Triclinic Li3Cu3P2S8 from first principles

Li3Cu3P2S8 was built from Ag3Cu3P2S8 (P1) by replacing Ag by Li.

The geometry is from HSE06 (VASP, 520 eV cutoff). Values from r2SCAN (VASP) and the machine-learned potential PET-OMat-S follow a separate relaxation.

Computing times, on virtual CPUs of a shared Intel Xeon server
Method | k-points | One run
HSE06 (VASP) | 2×2×2 | 5.5 min on 8 CPUs
r2SCAN (VASP) | 4×4×3 | 4.9 min on 8 CPUs
PET-OMat-S | n/a | under 1 s on 1 CPU
One run is the wall time to compute the 16-atom cell from scratch, at fixed geometry with those k-points, plus any analysis of its bands, orbitals and charges, which differs between methods. Semilocal runs correct the energies, forces and stresses of HSE06 (VASP) for a coarse k-mesh, and a single run's time leaves them out.

The formation energy's elemental references include orthorhombic P and the S8 molecule. The HSE06 k-mesh is coarse, which can put its gap about 0.1 eV off.

Method | Band gap (eV) | Formation energy (eV/atom) | Volume per atom (Å³) | Bulk modulus (GPa)
HSE06 | 3.06 | −0.727 | 18.49 | n/a
r2SCAN | 1.99 | −0.754 | 18.20 | n/a
PET-OMat-S | n/a | −0.627 | 18.57 | 51

In HSE06 the gap is indirect; the valence edge is mainly Cu d and S p.

At 0 K, PET-OMat-S finds no imaginary vibration in a supercell of 64 atoms.

The crystal is triclinic (P1). Its primitive cell in POSCAR format:
Li3Cu3P2S8
1.0
6.1009 -0.0206 -0.0097
0.0309 6.3235 -0.0267
0.0339 0.0292 7.6688
P S Cu Li
2 8 3 3
Direct
0.4927 0.3424 0.9981
0.9865 0.9775 0.4934
0.3239 0.9561 0.4954
0.3746 0.4923 0.2167
0.3859 0.0336 0.9974
0.3835 0.4909 0.7783
0.8274 0.3554 0.001
0.8685 0.8389 0.7148
0.8723 0.8245 0.2756
0.8842 0.2847 0.4875
0.999 0.4772 0.2479
0.4914 0.8454 0.7502
0.4954 0.8432 0.242
0.9832 0.0063 0.9987
0.9911 0.4785 0.7403
0.4826 0.3067 0.4947